YLuPdZnO6 (R3)

This crystal was modelled from La2PdZnO6 (R-3) by replacing La by Y, then replacing 50% of the Y by Lu in an ordered pattern.

Our DFT code relaxed the cell in HSE06, with our DFT code's soft PAW datasets, plane waves to 420 eV, Gaussian smearing of 0.02 eV. A copy was also relaxed with r2SCAN (our DFT code), the machine-learned potential MACE-MPA-0 and PBEsol (our DFT code).

Computing times, on virtual CPUs of a shared AMD EPYC server
Method | k-points | One run
HSE06 (our DFT code) | 6×6×6 | 70 s on 4 CPUs
PBEsol (our DFT code) | 6×6×6 | 45 s on 1 CPU
r2SCAN (our DFT code) | 6×6×6 | 78 s on 1 CPU
B3PW91 (VASP) | 3×3×3 | not given
MACE-MPA-0 | n/a | under 1 s on 1 CPU
PBEsol+DMFT (w2dynamics) | 8×8×8 | not given
One run is the wall time to compute the 10-atom cell from scratch, at fixed geometry with those k-points, plus any analysis of its bands, orbitals and charges, which differs between methods. Semilocal runs correct the energies, forces and stresses of B3PW91 (VASP) for a coarse k-mesh, and a single run's time leaves them out. DMFT's k-points and times are for primitive cells, which can have fewer atoms, and one run covers its bands and all the iterations of its loop.

{"space_group": "R3 (No. 146, hexagonal axes)", "abc_angstrom": [5.529, 5.529, 13.288], "angles": [90, 90, 120], "sites": [["O", "9b", 0.0246, 0.4029, 0.2548], ["O", "9b", 0.2843, 0.3607, 0.0767], ["Zn", "3a", 0, 0, 0.9995], ["Pd", "3a", 0, 0, 0.5002], ["Lu", "3a", 0, 0, 0.2768], ["Y", "3a", 0, 0, 0.729]]}

Y has 6 O at 2.20 to 2.46 Å; Lu has 6 O at 2.18 to 2.37 Å; Zn has 6 O at 2.09 Å.

Property | Method and value
Band gap (eV) | HSE06 gives 3.37, r2SCAN gives 1.99, PBEsol gives 1.64
Formation energy (eV/atom) | HSE06 gives −2.190, r2SCAN gives −2.357, MACE-MPA-0 gives −2.277, PBEsol gives −2.191
Volume per atom (Å³) | HSE06 gives 11.72, r2SCAN gives 11.64, MACE-MPA-0 gives 12.33, PBEsol gives 11.57
Mean static permittivity | PBEsol gives 18.7
Bulk modulus (GPa) | MACE-MPA-0 gives 115, PBEsol gives 119
Harmonic-mean electron mass (m_e) | r2SCAN gives 2.190, PBEsol gives 2.572

In HSE06 the gap is direct. r2SCAN+rVV10 in our DFT code has no result, as it relaxes the crystal to another structure. Dynamical mean-field theory (PBEsol+DMFT in w2dynamics; U = 5.2 eV and J = 0.7 eV on Pd d; a static U of 8 eV on O p; no 4f states) describes the paramagnet at 600 K. Such results depend on U and J, and a gap is typically 0.6 eV off. The paramagnet is an insulator, whose states are 27% Pd d just below the gap and 50% just above. It has a gap of about 2.7 eV and no large unscreened d moment.

At 0 K, HSE06 finds no imaginary vibration at the zone centre.